Relaxed structures: CoNiAl2

One point defect at a time was put into CoNiAl2: Al vacancy (next to 6 Al, 3 Co and 4 Ni); Ni-on-Co antisite; Al-on-Ni antisite. The perfect cell has 32 atoms. Its lattice was held, and the atoms relaxed.

CoNiAl2 (P21), relaxed in r2SCAN:
{"group": "P2_1", "cell": {"a": 4.565, "b": 4.559, "c": 4.572, "beta": 90.32}, "sites": [["Al", "2a", 0.1587, 0.845, 0.4114], ["Al", "2a", 0.3482, 0.1581, 0.9006], ["Co", "2a", 0.3519, 0.3536, 0.388], ["Ni", "2a", 0.14, 0.6432, 0.9004]]}

A neutral Ni-on-Co antisite in CoNiAl2 (P21), 32-atom cell, relaxed in r2SCAN:
32
Lattice="4.5595 4.5593 4.5522 -4.5595 4.5593 -4.5522 -4.5848 4.5593 4.5775" pbc="T T T"
Al -5.013 6.115 -2.961
Co -1.772 2.945 -1.605
Co -6.342 7.502 -1.584
Ni -1.783 7.514 -1.6
Al -1.879 5.259 -0.718
Ni -4.116 6.194 -0.631
Ni -0.454 3.906 0.641
Ni -0.47 8.461 0.648
Al -2.691 2.985 0.737
Al -7.274 7.539 0.746
Al -2.707 7.547 0.743
Ni -5.037 8.461 0.651
Co -2.8 5.228 1.608
Al -5.031 6.113 1.6
Al -0.453 6.121 1.583
Co -7.358 9.774 1.621
Co -2.802 9.785 1.622
Al -5.031 10.671 1.598
Al 0.434 3.851 2.973
Co -1.777 7.511 2.959
Al -4.13 8.397 2.987
Al 0.449 8.404 2.971
Al -1.89 5.271 3.843
Al 2.679 5.274 3.848
Ni -4.129 6.182 3.935
Ni 0.447 6.192 3.921
Al -1.888 9.823 3.853
Ni -4.116 10.742 3.918
Ni -0.464 8.454 5.199
Al -2.711 7.547 5.286
Co -2.807 9.791 6.194
Al 0.442 8.404 7.544

A neutral Ni-on-Co antisite in CoNiAl2 (P21), 32-atom cell, relaxed in PBEsol:
32
Lattice="4.5594 4.558 4.554 -4.5594 4.558 -4.554 -4.578 4.558 4.5727" pbc="T T T"
Al -5.011 6.114 -2.964
Co -1.776 2.945 -1.604
Co -6.343 7.501 -1.586
Ni -1.783 7.512 -1.599
Al -1.88 5.255 -0.719
Ni -4.112 6.192 -0.636
Ni -0.453 3.904 0.642
Ni -5.033 8.458 0.65
Ni -0.469 8.458 0.647
Al -2.688 2.984 0.736
Al -7.266 7.537 0.741
Al -2.704 7.545 0.744
Co -2.792 5.228 1.604
Al -5.024 6.111 1.597
Al -0.452 6.117 1.582
Co -7.348 9.775 1.614
Co -2.794 9.784 1.617
Al -5.023 10.667 1.592
Al 0.433 3.85 2.973
Co -1.778 7.51 2.959
Al -4.126 8.394 2.984
Al 0.449 8.4 2.971
Al -1.887 5.269 3.839
Al 2.679 5.275 3.848
Al -1.885 9.819 3.849
Ni -4.123 6.18 3.929
Ni 0.45 6.189 3.917
Ni -4.113 10.74 3.913
Ni -0.462 8.451 5.201
Al -2.705 7.545 5.283
Co -2.797 9.788 6.188
Al 0.448 8.401 7.542

A neutral Al-on-Ni antisite in CoNiAl2 (P21), 32-atom cell, relaxed in r2SCAN:
32
Lattice="4.5595 4.5593 4.5522 -4.5595 4.5593 -4.5522 -4.5848 4.5593 4.5775" pbc="T T T"
Co -1.772 2.945 -1.569
Co -6.273 7.428 -1.556
Co -1.804 7.496 -1.551
Al -1.749 5.23 -0.721
Al -4.089 6.164 -0.677
Ni -0.421 3.893 0.645
Ni -4.987 8.453 0.647
Ni -0.414 8.461 0.597
Al -2.699 3.028 0.748
Al -7.231 7.567 0.74
Al -2.633 7.617 0.782
Al -0.524 1.548 1.479
Co -2.841 5.305 1.582
Al -0.477 6.12 1.567
Co -2.841 9.83 1.62
Al -5.074 10.689 1.598
Al -5.074 6.104 1.707
Co -7.439 9.805 1.703
Al 0.44 3.959 2.949
Al 0.448 8.278 2.91
Co -1.787 7.471 2.996
Al -4.121 8.372 2.975
Al 2.657 5.261 3.844
Al -1.995 9.761 3.845
Al -1.901 5.229 3.86
Ni -4.097 6.167 3.932
Ni -4.118 10.774 3.924
Ni 0.429 6.186 3.955
Ni -0.463 8.513 5.154
Al -2.701 7.54 5.331
Co -2.816 9.825 6.17
Al 0.452 8.385 7.499

A neutral Al-on-Ni antisite in CoNiAl2 (P21), 32-atom cell, relaxed in PBEsol:
32
Lattice="4.5594 4.558 4.554 -4.5594 4.558 -4.554 -4.578 4.558 4.5727" pbc="T T T"
Co -1.777 2.943 -1.566
Co -6.269 7.429 -1.557
Co -1.809 7.488 -1.544
Al -1.747 5.222 -0.725
Al -4.083 6.167 -0.681
Ni -0.42 3.89 0.646
Ni -4.98 8.449 0.641
Ni -0.409 8.456 0.594
Al -2.693 3.03 0.747
Al -7.221 7.565 0.738
Al -2.626 7.621 0.788
Al -0.526 1.545 1.475
Co -2.838 5.305 1.576
Al -0.476 6.118 1.564
Co -2.839 9.834 1.615
Al -5.07 10.686 1.594
Al -5.071 6.101 1.703
Co -7.43 9.806 1.696
Al 0.44 3.96 2.945
Al 0.446 8.275 2.907
Co -1.788 7.464 3.002
Al -4.117 8.368 2.97
Al 2.656 5.256 3.843
Al -1.991 9.755 3.839
Al -1.899 5.226 3.856
Ni -4.089 6.166 3.926
Ni -4.111 10.772 3.918
Ni 0.431 6.184 3.955
Ni -0.456 8.51 5.152
Al -2.694 7.541 5.332
Co -2.807 9.826 6.163
Al 0.455 8.381 7.495
